Crystal record: CoZn3Fe8O16 (P-4m2)

The starting structure is Materials Project mp-1215745.

Method
VASP relaxed the atoms and the lattice in PBE+U, with PBE PAW potentials (O, Fe_pv, Co, Zn), a 520 eV cutoff, Gaussian smearing of 0.05 eV, U = 5.3 eV on Fe d, U = 3.32 eV on Co d and 4×4×3 k-points along the computed cell's own vectors. r2SCAN was run once at that geometry, with no U, from the same starting spins. The spins are collinear and spin–orbit coupling is left out, so no moment has an orbital part. An atom's moment is the part within a sphere round it, so the atoms' moments needn't add up to the cell's. In a test, such moments on V to Ni lay typically 0.2 to 0.4 μB from measured ordered moments. In a test, a search of spin orders like the one below ended with antiparallel spins for three in four known antiferromagnets, and with parallel ones for seven in eight ferromagnets.

Computing times, on virtual CPUs of a shared Intel Xeon server
Method | k-points | Work | Runs | Total CPU time
PBE+U (VASP) | 4×4×3 | 1 cell of 28 atoms, relaxed | 12 | 7.2 h
r2SCAN (VASP) | 4×4×3 | 1 cell of 28 atoms, fixed geometry | 1 | 78 min
A total includes any relaxation, mostly from another method's geometry, and further runs for band edges, spin states, other properties or references, whose cells and meshes can differ.

The PBE+U formation energy is against the pure elements, each relaxed by the same method but with no U on Fe or Co. It includes the fitted corrections of Wang et al. (2021) that the Materials Project uses: −0.687 eV for each O, −2.256 eV for each Fe and −1.638 eV for each Co. In a test on known compounds, such values lay typically 0.05 eV per atom from measured enthalpies, and over 0.18 in one case of ten. It doesn't show whether the crystal is stable against other compounds.

Results
Net spin moment of the 28-atom cell: PBE+U gives 37.00 μB, r2SCAN gives 36.93 μB
Formation energy: PBE+U gives −1.718 eV/atom
Volume: PBE+U gives 11.11 Å³ per atom

In PBE+U the state given has antiparallel spins that don't cancel, and a gap at the computed k-points. Its spins started with sizes of 5 μB on Fe and 0.6 μB on Co. The crystal was first relaxed from a start with parallel spins, and two other patterns of signs were then tried at that geometry. The lower lay 31 meV per atom of Co or Fe below the first state, so it was relaxed in its turn and is the one given. The first had parallel spins, with a net moment of 43.00 μB for this cell. An order that wasn't tried may lie lower. The relaxation kept the symmetry of the atoms and their starting spins. Any distortions of under 0.02 Å were then averaged out.

Structure
The crystal is tetragonal (P-4m2). Its 28-atom cell in JSON:
{"lattice_angstrom": [[6.0352, 0.0, 0.0], [0.0, 6.0352, 0.0], [0.0, 0.0, 8.5381]], "species": ["O", "O", "O", "O", "O", "O", "O", "O", "O", "O", "O", "O", "O", "O", "O", "O", "Fe", "Fe", "Fe", "Fe", "Fe", "Fe", "Fe", "Fe", "Co", "Zn", "Zn", "Zn"], "fractional": [[0.5, 0.2708, 0.6146], [0.0, 0.7707, 0.1146], [0.2708, 0.5, 0.3854], [0.7707, 0.0, 0.8854], [0.7292, 0.5, 0.3854], [0.2293, 0.0, 0.8854], [0.5, 0.7292, 0.6146], [0.0, 0.2293, 0.1146], [0.5, 0.2304, 0.1347], [0.0, 0.7291, 0.6357], [0.7291, 0.0, 0.3643], [0.2304, 0.5, 0.8653], [0.2709, 0.0, 0.3643], [0.7696, 0.5, 0.8653], [0.5, 0.7696, 0.1347], [0.0, 0.2709, 0.6357], [0.5, 0.7499, 0.3746], [0.0, 0.2505, 0.8751], [0.2505, 0.0, 0.1249], [0.7499, 0.5, 0.6254], [0.7495, 0.0, 0.1249], [0.2501, 0.5, 0.6254], [0.5, 0.2501, 0.3746], [0.0, 0.7495, 0.8751], [0.5, 0.5, 0.0], [0.0, 0.0, 0.5], [0.5, 0.0, 0.7499], [0.0, 0.5, 0.2501]]}

Spin moments in μB, in the same order of atoms:
PBE+U: 0.26 0.26 0.26 0.26 0.26 0.26 0.26 0.26 0.22 0.26 0.26 0.22 0.26 0.22 0.22 0.26 4.31 4.30 4.30 4.31 4.30 4.31 4.31 4.30 −2.60 0.05 0.05 0.05
r2SCAN: 0.33 0.33 0.33 0.33 0.33 0.33 0.33 0.33 0.27 0.32 0.32 0.27 0.32 0.27 0.27 0.32 4.14 4.14 4.14 4.14 4.14 4.14 4.14 4.14 −2.48 0.05 0.06 0.06